Relaxed structures: Al2Ge2O7

In Al2Ge2O7, one Ge atom in 8 (site 1 of 2) was replaced by Si, In or Sb. All runs used one cell of 44 atoms, in which the atoms and the lattice relaxed.

Al2Ge2O7 (P21/m), relaxed in HSE06:
{"group": "P2_1/m", "cell": {"a": 4.861, "b": 6.866, "c": 7.611, "beta": 107.25}, "sites": [["Al", "4f", 0.4487, 0.5117, 0.1675], ["Ge", "2e", 0.0224, 0.75, 0.7996], ["Ge", "2e", 0.0447, 0.75, 0.3593], ["O", "2e", 0.1337, 0.75, 0.6008], ["O", "2e", 0.3122, 0.25, 0.1584], ["O", "2e", 0.3368, 0.25, 0.7401], ["O", "4f", 0.214, 0.5457, 0.3068], ["O", "4f", 0.2622, 0.567, 0.9284]]}

Al2Ge2O7 (P21/m), relaxed in PBEsol:
{"group": "P2_1/m", "cell": {"a": 4.886, "b": 6.819, "c": 7.624, "beta": 107.77}, "sites": [["Al", "4f", 0.4542, 0.5103, 0.17], ["Ge", "2e", 0.0177, 0.75, 0.799], ["Ge", "2e", 0.0489, 0.75, 0.3611], ["O", "2e", 0.1479, 0.75, 0.6054], ["O", "2e", 0.3153, 0.25, 0.1556], ["O", "2e", 0.3356, 0.25, 0.7349], ["O", "4f", 0.2176, 0.5412, 0.3105], ["O", "4f", 0.26, 0.5648, 0.9298]]}

Al2Ge2O7 (P21/m), relaxed in r2SCAN+rVV10:
{"group": "P2_1/m", "cell": {"a": 4.854, "b": 6.818, "c": 7.571, "beta": 107.76}, "sites": [["Al", "4f", 0.4559, 0.5104, 0.1708], ["Ge", "2e", 0.0179, 0.75, 0.8012], ["Ge", "2e", 0.0517, 0.75, 0.3622], ["O", "2e", 0.1427, 0.75, 0.6058], ["O", "2e", 0.3168, 0.25, 0.1563], ["O", "2e", 0.3325, 0.25, 0.7367], ["O", "4f", 0.2214, 0.5428, 0.3123], ["O", "4f", 0.2584, 0.5651, 0.9307]]}

Si substituting for Ge (site 1 of 2) in Al2Ge2O7 (P21/m), 1 in 8, relaxed in HSE06:
44
Lattice="-2.4165 0 7.2904 4.8248 6.8873 -0.1128 -4.8248 6.8873 0.1128" pbc="T T T"
O 1.401 3.941 0.508
O 1.401 6.39 0.508
O 1.458 10.81 0.482
O -3.367 6.409 0.595
O -0.959 5.166 1.164
Al 3.049 6.974 1.162
O -1.153 12.053 1.18
Al -1.727 3.394 1.256
Al -1.727 6.937 1.256
Al -1.776 10.244 1.275
Si 0.667 5.166 1.367
Ge 0.581 12.053 1.444
O 2.242 8.597 1.818
O -2.583 8.621 1.931
O -0.283 10.064 2.243
O -0.318 3.075 2.262
O -0.318 7.256 2.262
O -5.108 7.155 2.356
Ge 0.643 8.636 2.592
Ge -4.182 8.582 2.705
O 1.468 5.166 2.793
O -3.159 5.166 2.938
O 0.785 8.647 4.344
Ge 1.74 5.166 4.541
O -4.039 8.571 4.457
Ge -3.05 5.166 4.695
O 2.693 6.569 4.905
O -2.132 10.65 5.018
O -2.115 3.757 5.059
O -2.115 6.574 5.059
O -4.666 5.166 5.445
O 0.159 5.166 5.365
Ge -3.016 1.726 5.867
Ge -3.016 8.605 5.867
Al -0.659 3.528 6.046
Al -0.659 6.803 6.046
Al -0.658 10.415 6.023
O -1.295 1.716 6.135
Al -5.483 6.803 6.136
O -1.295 8.615 6.135
O 0.965 7.346 6.708
O -3.849 2.99 6.809
O -3.849 7.341 6.809
O -3.86 9.873 6.821

Si substituting for Ge (site 1 of 2) in Al2Ge2O7 (P21/m), 1 in 8, relaxed in PBEsol:
44
Lattice="-2.4011 0 7.2734 4.8482 6.8379 -0.0945 -4.8482 6.8379 0.0945" pbc="T T T"
O 1.394 3.899 0.502
O 1.394 6.358 0.502
O 1.452 10.717 0.475
O -3.396 6.378 0.57
O -0.979 5.128 1.155
Al 3.048 6.916 1.185
O -1.18 11.966 1.151
Al -1.751 3.38 1.271
Al -1.751 6.877 1.271
Al -1.8 10.179 1.279
Si 0.656 5.128 1.37
Ge 0.566 11.966 1.446
O 2.269 8.542 1.862
O -2.579 8.553 1.957
O -0.31 3.082 2.281
O -0.31 7.174 2.281
O -0.287 10.027 2.265
O -5.135 7.068 2.359
Ge 0.64 8.579 2.604
Ge -4.208 8.515 2.699
O 1.531 5.128 2.773
O -3.104 5.128 2.883
O 0.746 8.605 4.376
Ge 1.781 5.128 4.537
O -4.102 8.49 4.471
Ge -3.03 5.128 4.659
O 2.732 6.555 4.886
O -2.097 3.699 5.016
O -2.097 6.558 5.016
O -2.117 10.539 4.98
O 0.172 5.128 5.331
O -4.674 5.128 5.38
Ge -2.988 1.717 5.843
Ge -2.988 8.54 5.843
Al -0.622 3.493 6.021
Al -0.622 6.764 6.021
Al -0.615 10.328 5.995
O -1.257 1.706 6.145
Al -5.463 6.766 6.089
O -1.257 8.551 6.145
O 1.008 7.281 6.711
O -3.825 2.986 6.8
O -3.825 7.271 6.8
O -3.84 9.814 6.806

Si substituting for Ge (site 1 of 2) in Al2Ge2O7 (P21/m), 1 in 8, relaxed in r2SCAN:
44
Lattice="-2.4058 0 7.2619 4.8263 6.878 -0.1047 -4.8263 6.878 0.1047" pbc="T T T"
O 1.39 3.928 0.498
O 1.39 6.389 0.498
O 1.446 10.789 0.473
O -3.38 6.406 0.578
O -0.966 5.158 1.159
Al 3.039 6.962 1.174
O -1.168 12.036 1.165
Al -1.739 3.395 1.266
Si 0.662 5.159 1.349
Al -1.739 6.922 1.266
Al -1.787 10.233 1.278
Ge 0.569 12.036 1.432
O 2.238 8.587 1.826
O -2.588 8.608 1.931
O -0.328 3.072 2.278
O -0.328 7.245 2.278
O -0.291 10.064 2.256
O -5.117 7.131 2.361
Ge 0.633 8.629 2.596
Ge -4.193 8.566 2.701
O 1.48 5.158 2.77
O -3.133 5.158 2.9
O 0.774 8.645 4.351
Ge 1.761 5.159 4.517
O -4.052 8.55 4.456
Ge -3.029 5.158 4.661
O 2.714 6.569 4.87
O -2.096 3.744 5.017
O -2.096 6.573 5.017
O -2.113 10.626 4.975
O 0.175 5.158 5.338
O -4.651 5.158 5.405
Ge -2.996 1.728 5.851
Ge -2.996 8.589 5.851
Al -0.635 3.517 6.01
Al -0.635 6.8 6.01
Al -0.635 10.396 5.988
O -1.271 1.715 6.12
Al -5.461 6.799 6.093
O -1.271 8.602 6.12
O 0.988 7.332 6.694
O -3.827 2.995 6.792
O -3.827 7.322 6.792
O -3.838 9.863 6.799

Si substituting for Ge (site 1 of 2) in Al2Ge2O7 (P21/m), 1 in 8, relaxed in r2SCAN+rVV10:
44
Lattice="-2.3887 0 7.2234 4.8174 6.841 -0.0958 -4.8174 6.841 0.0958" pbc="T T T"
O 1.376 3.9 0.49
O 1.376 6.361 0.49
O 1.433 10.725 0.465
O -3.385 6.377 0.561
O -1.179 11.972 1.149
O -0.975 5.131 1.15
Al 3.023 6.921 1.182
Al -1.747 3.382 1.27
Si 0.651 5.131 1.339
Al -1.747 6.879 1.27
Al -1.794 10.181 1.278
Ge 0.557 11.972 1.422
O 2.233 8.543 1.835
O -2.585 8.559 1.931
O -0.332 3.065 2.285
O -0.332 7.196 2.285
O -0.296 10.024 2.262
O -5.113 7.079 2.357
Ge 0.625 8.585 2.595
O 1.493 5.131 2.747
Ge -4.193 8.518 2.691
O -3.107 5.131 2.861
O 0.768 8.608 4.349
O -4.05 8.494 4.444
Ge 1.778 5.131 4.491
Ge -3.003 5.131 4.622
O 2.726 6.546 4.834
O -2.092 10.556 4.93
O -2.074 3.712 4.971
O -2.074 6.549 4.971
O 0.189 5.131 5.303
O -4.628 5.131 5.356
Ge -2.967 1.721 5.822
Ge -2.967 8.54 5.822
Al -0.609 10.335 5.947
Al -0.612 3.494 5.97
Al -5.427 6.768 6.043
Al -0.612 6.767 5.97
O -1.246 1.706 6.097
O -1.246 8.555 6.097
O 1.01 7.287 6.67
O -3.796 2.987 6.762
O -3.796 7.275 6.762
O -3.808 9.815 6.765

In substituting for Ge (site 1 of 2) in Al2Ge2O7 (P21/m), 1 in 8, spin-polarized, relaxed in HSE06:
44
Lattice="-2.422 0 7.3488 4.9576 6.7859 -0.0729 -4.9576 6.7859 0.0729" pbc="T T T"
O 1.574 3.994 0.399
O 1.574 6.184 0.399
O 1.42 10.574 0.509
O -3.538 6.39 0.582
Al 3.182 6.801 1.146
O -1.066 11.875 1.07
Al -1.871 3.302 1.235
Al -1.871 6.877 1.235
Al -1.775 10.164 1.219
O -1.498 5.089 1.315
Ge 0.636 11.875 1.456
In 0.411 5.089 1.828
O 2.274 8.437 1.827
O -2.684 8.528 1.9
O -0.332 3.041 2.203
O -0.332 7.138 2.203
O -5.292 7.101 2.331
O -0.334 9.864 2.258
Ge 0.669 8.506 2.613
Ge -4.288 8.459 2.686
O -3.468 5.089 3.046
O 2.044 5.089 2.957
O 0.901 8.447 4.365
O -4.057 8.518 4.438
Ge 1.993 5.089 4.686
Ge -3.132 5.089 4.761
O -2.117 3.712 5.077
O -2.117 6.467 5.077
O 2.871 6.518 5.116
O -2.086 10.447 5.189
O 0.279 5.089 5.271
O -4.745 5.089 5.539
Ge -3.004 1.694 5.873
Ge -3.004 8.485 5.873
Al -0.574 3.49 6.017
Al -0.574 6.689 6.017
Al -0.599 10.234 6.133
O -1.268 1.746 6.194
Al -5.557 6.731 6.206
O -1.268 8.433 6.194
O 1.051 7.248 6.743
O -3.903 2.946 6.837
O -3.903 7.233 6.837
O -3.906 9.717 6.816

In substituting for Ge (site 1 of 2) in Al2Ge2O7 (P21/m), 1 in 8, spin-polarized, relaxed in PBEsol:
44
Lattice="-2.4 0 7.3129 4.9869 6.7424 -0.048 -4.9869 6.7424 0.048" pbc="T T T"
O 1.58 3.931 0.385
O 1.58 6.183 0.385
O 1.414 10.498 0.525
O -3.573 6.358 0.573
O -1.092 11.799 1.014
Al -1.898 3.287 1.242
Al -1.898 6.827 1.242
Al 3.178 6.752 1.181
Al -1.808 10.104 1.229
O -1.494 5.057 1.286
Ge 0.605 11.799 1.486
In 0.426 5.057 1.79
O 2.302 8.383 1.872
O -2.685 8.473 1.92
O -0.343 3.014 2.206
O -0.343 7.099 2.206
O -5.326 6.993 2.347
O -0.339 9.863 2.299
Ge 0.663 8.471 2.622
Ge -4.323 8.385 2.67
O 2.11 5.057 2.89
O -3.4 5.057 3.003
O 0.864 8.362 4.393
O -4.123 8.494 4.441
Ge 2.049 5.057 4.64
Ge -3.118 5.057 4.739
O -2.097 3.651 5.036
O -2.097 6.463 5.036
O 2.928 6.501 5.069
O -2.059 10.355 5.117
O 0.311 5.057 5.211
O -4.765 5.057 5.467
Ge -2.969 1.723 5.831
Ge -2.969 8.391 5.831
Al -0.497 3.444 5.966
Al -0.497 6.669 5.966
Al -0.573 10.168 6.104
O -1.221 1.731 6.192
Al -5.56 6.688 6.152
O -1.221 8.383 6.192
O 1.125 7.209 6.739
O -3.892 2.961 6.801
O -3.892 7.153 6.801
O -3.862 9.647 6.787

In substituting for Ge (site 1 of 2) in Al2Ge2O7 (P21/m), 1 in 8, spin-polarized, relaxed in r2SCAN:
44
Lattice="-2.4017 0 7.3071 4.963 6.7733 -0.057 -4.963 6.7733 0.057" pbc="T T T"
O 1.563 3.967 0.393
O 1.563 6.193 0.393
O 1.412 10.55 0.511
O -3.551 6.383 0.568
O -1.078 11.853 1.035
Al -1.882 3.299 1.236
Al 3.169 6.785 1.166
Al -1.882 6.861 1.236
Al -1.794 10.148 1.223
O -1.501 5.08 1.299
Ge 0.619 11.853 1.452
In 0.411 5.08 1.821
O 2.275 8.42 1.838
O -2.688 8.513 1.895
O -0.341 3.033 2.21
O -0.341 7.127 2.21
O -5.31 7.069 2.332
O -0.347 9.865 2.275
Ge 0.66 8.499 2.613
Ge -4.303 8.434 2.67
O 2.086 5.08 2.912
O -3.45 5.08 3.012
O 0.891 8.423 4.369
O -4.072 8.51 4.426
Ge 2.033 5.08 4.648
Ge -3.108 5.08 4.726
O -2.088 3.694 5.024
O -2.088 6.466 5.024
O 2.908 6.515 5.073
O -2.055 10.418 5.13
O 0.309 5.08 5.225
O -4.73 5.08 5.492
Ge -2.976 1.703 5.84
Ge -2.976 8.457 5.84
Al -0.532 3.474 5.97
Al -0.532 6.686 5.97
Al -0.572 10.213 6.094
O -1.235 1.742 6.174
Al -5.535 6.721 6.151
O -1.235 8.417 6.174
O 1.091 7.235 6.723
O -3.877 2.954 6.8
O -3.877 7.206 6.8
O -3.872 9.698 6.78

In substituting for Ge (site 1 of 2) in Al2Ge2O7 (P21/m), 1 in 8, spin-polarized, relaxed in r2SCAN+rVV10:
44
Lattice="-2.3776 0 7.2535 4.9556 6.7364 -0.0427 -4.9556 6.7364 0.0427" pbc="T T T"
O 1.548 3.945 0.384
O 1.548 6.16 0.384
O 1.402 10.486 0.511
O -3.553 6.355 0.554
O -1.081 11.789 0.997
Al -1.887 3.28 1.234
Al 3.149 6.737 1.182
Al -1.887 6.824 1.234
Al -1.807 10.104 1.225
O -1.503 5.052 1.286
Ge 0.606 11.789 1.446
In 0.403 5.052 1.817
O 2.268 8.372 1.846
O -2.687 8.469 1.889
O -0.349 3.015 2.213
O -0.349 7.09 2.213
O -5.311 7.009 2.327
O -0.355 9.832 2.285
Ge 0.65 8.462 2.609
Ge -4.306 8.379 2.651
O 2.113 5.052 2.865
O -3.431 5.052 2.976
O 0.887 8.372 4.361
O -4.069 8.469 4.404
Ge 2.064 5.052 4.605
Ge -3.077 5.052 4.684
O -2.057 3.662 4.966
O -2.057 6.443 4.966
O 2.932 6.492 5.025
O -2.023 10.349 5.067
O 0.335 5.052 5.164
O -4.704 5.052 5.436
Ge -2.94 1.696 5.798
Ge -2.94 8.409 5.798
Al -0.496 3.448 5.915
Al -0.496 6.657 5.915
Al -0.543 10.153 6.046
O -1.204 1.733 6.143
Al -5.499 6.688 6.088
O -1.204 8.372 6.143
O -3.84 2.947 6.75
O -3.84 7.157 6.75
O 1.119 7.192 6.692
O -3.836 9.649 6.734

Sb substituting for Ge (site 1 of 2) in Al2Ge2O7 (P21/m), 1 in 8, spin-polarized, relaxed in HSE06:
44
Lattice="-2.3729 0 7.297 4.9233 6.8772 -0.0505 -4.9233 6.8772 0.0505" pbc="T T T"
O 1.498 3.908 0.535
O 1.498 6.408 0.535
O 1.444 10.748 0.507
O -3.48 6.445 0.557
O -1.309 5.158 1.061
O -1.071 12.035 1.058
Al -1.84 3.33 1.186
Al 3.146 6.916 1.18
Al -1.84 6.986 1.186
Al -1.777 10.277 1.231
Ge 0.63 12.035 1.453
Sb 0.531 5.158 1.739
O 2.282 8.599 1.842
O -2.641 8.594 1.892
O -0.345 3.066 2.183
O -0.345 7.249 2.183
O -5.245 7.183 2.307
O -0.322 10.01 2.256
Ge -4.258 8.566 2.637
Ge 0.665 8.626 2.586
O -3.303 5.158 2.953
O 2.143 5.158 2.957
O 0.906 8.548 4.329
O -4.017 8.645 4.38
Ge -3.054 5.158 4.703
Ge 1.956 5.158 4.715
O -2.066 3.778 5.057
O -2.066 6.538 5.057
O 2.848 6.591 5.108
O -2.076 10.602 5.158
O 0.28 5.158 5.342
O -4.688 5.158 5.441
Ge -2.981 1.665 5.813
Ge -2.981 8.651 5.813
O -1.253 1.742 6.129
Al -0.604 3.524 6.076
Al -5.491 6.818 6.118
Al -0.604 6.792 6.076
O -1.253 8.574 6.129
Al -0.568 10.375 6.068
O -3.858 2.952 6.744
O 1.043 7.34 6.732
O -3.858 7.364 6.744
O -3.88 9.853 6.783

Sb substituting for Ge (site 1 of 2) in Al2Ge2O7 (P21/m), 1 in 8, spin-polarized, relaxed in PBEsol:
44
Lattice="-2.3621 0 7.2806 4.9537 6.8326 -0.0332 -4.9537 6.8326 0.0332" pbc="T T T"
O 1.503 3.862 0.519
O -3.517 6.416 0.54
O 1.503 6.387 0.519
O 1.437 10.665 0.507
O -1.096 11.957 1.018
O -1.335 5.124 1.062
Al -1.871 3.319 1.201
Al -1.871 6.93 1.201
Al 3.153 6.867 1.202
Al -1.801 10.215 1.236
Ge 0.608 11.957 1.468
Sb 0.529 5.124 1.726
O -2.643 8.542 1.919
O 2.311 8.539 1.886
O -0.356 3.056 2.209
O -0.356 7.193 2.209
O -5.275 7.091 2.314
O -0.321 9.99 2.281
Ge -4.289 8.499 2.633
Ge 0.665 8.582 2.6
O -3.26 5.124 2.915
O 2.184 5.124 2.923
O 0.87 8.499 4.363
O -4.083 8.583 4.396
Ge -3.047 5.124 4.684
Ge 2.001 5.124 4.698
O -2.056 3.722 5.025
O -2.056 6.527 5.025
O 2.897 6.576 5.073
O -2.057 10.505 5.106
O 0.296 5.124 5.295
O -4.708 5.124 5.391
Ge -2.955 1.677 5.792
Ge -2.955 8.572 5.792
Al -0.552 3.49 6.04
Al -0.552 6.759 6.04
Al -0.538 10.3 6.045
O -1.214 1.73 6.135
Al -5.492 6.781 6.079
O -1.214 8.519 6.135
O -3.847 2.958 6.738
O -3.847 7.291 6.738
O 1.096 7.288 6.732
O -3.858 9.793 6.765

Sb substituting for Ge (site 1 of 2) in Al2Ge2O7 (P21/m), 1 in 8, spin-polarized, relaxed in r2SCAN:
44
Lattice="-2.3548 0 7.2614 4.9286 6.8654 -0.0363 -4.9286 6.8654 0.0363" pbc="T T T"
O 1.49 3.897 0.536
O -3.491 6.439 0.538
O 1.49 6.401 0.536
O 1.438 10.724 0.502
O -1.314 5.149 1.045
O -1.076 12.015 1.028
Al -1.852 3.327 1.184
Al 3.139 6.896 1.2
Al -1.852 6.971 1.184
Al -1.789 10.267 1.236
Ge 0.622 12.015 1.446
Sb 0.521 5.149 1.745
O -2.645 8.581 1.888
O 2.283 8.582 1.851
O -0.357 3.057 2.188
O -0.357 7.241 2.188
O -5.257 7.154 2.307
O -0.328 10.009 2.271
Ge -4.27 8.546 2.622
Ge 0.659 8.617 2.586
O -3.278 5.149 2.915
O 2.176 5.149 2.929
O 0.901 8.528 4.331
O -4.028 8.635 4.368
Ge -3.029 5.149 4.668
Ge 1.987 5.149 4.692
O -2.039 3.764 5.01
O -2.039 6.534 5.01
O 2.878 6.589 5.073
O -2.05 10.575 5.109
O 0.304 5.149 5.312
O -4.673 5.149 5.395
Ge -2.956 1.661 5.784
Ge -2.956 8.637 5.784
Al -0.575 3.514 6.042
Al -0.575 6.784 6.042
Al -0.539 10.352 6.029
O -1.225 1.739 6.111
Al -5.468 6.811 6.065
O -1.225 8.559 6.111
O -3.833 2.954 6.709
O -3.833 7.344 6.709
O 1.072 7.324 6.718
O -3.856 9.84 6.754

Sb substituting for Ge (site 1 of 2) in Al2Ge2O7 (P21/m), 1 in 8, spin-polarized, relaxed in r2SCAN+rVV10:
44
Lattice="-2.3313 0 7.2144 4.9208 6.8277 -0.0227 -4.9208 6.8277 0.0227" pbc="T T T"
O 1.475 3.872 0.535
O -3.494 6.41 0.521
O 1.475 6.37 0.535
O 1.427 10.66 0.498
O -1.313 5.121 1.027
O -1.079 11.949 1
Al -1.857 3.311 1.179
Al -1.857 6.93 1.179
Al 3.124 6.85 1.216
Al -1.797 10.219 1.239
Ge 0.61 11.949 1.44
Sb 0.509 5.121 1.742
O -2.641 8.537 1.882
O 2.28 8.533 1.86
O -0.366 3.041 2.19
O -0.366 7.2 2.19
O -5.252 7.095 2.302
O -0.331 9.974 2.279
Ge -4.269 8.493 2.605
Ge 0.651 8.576 2.582
O -3.25 5.121 2.875
O 2.194 5.121 2.894
O 0.898 8.48 4.324
O -4.022 8.59 4.347
Ge -2.998 5.121 4.626
Ge 2.009 5.121 4.659
O -2.009 3.733 4.958
O -2.009 6.509 4.958
O 2.897 6.564 5.033
O -2.023 10.505 5.056
O -4.647 5.121 5.338
O 0.325 5.121 5.27
Ge -2.922 1.652 5.745
Ge -2.922 8.59 5.745
Al -0.545 3.491 5.999
Al -5.431 6.779 6.005
Al -0.545 6.75 5.999
Al -0.51 10.291 5.983
O -1.194 1.729 6.082
O -1.194 8.512 6.082
O -3.796 2.946 6.663
O -3.796 7.295 6.663
O 1.098 7.28 6.692
O -3.822 9.79 6.715
